Relaxed structures: Al2B3N4As

In Al2B3N4As, every As atom was replaced by P or Sb. Each began in the structure of Al2B3N4As, and the atoms and the lattice relaxed within its symmetry.

Al2B3N4Sb (Cm), held on the lattice of Al2B3N4As, relaxed in PBEsol (VASP):
{"group": "Cm", "cell": {"a": 9.182, "b": 2.898, "c": 7.397, "beta": 114.03}, "sites": [["Al", "2a", 0.0692, 0, 0.0326], ["Al", "2a", 0.3225, 0.5, 0.2691], ["B", "2a", 0.101, 0.5, 0.4088], ["B", "2a", 0.1365, 0, 0.6906], ["B", "2a", 0.3887, 0, 0.5904], ["N", "2a", 0.1084, 0.5, 0.2132], ["N", "2a", 0.1939, 0, 0.5274], ["N", "2a", 0.4316, 0, 0.4059], ["N", "2a", 0.4722, 0.5, 0.6958], ["Sb", "2a", 0.2761, 0.5, 0.9161]]}
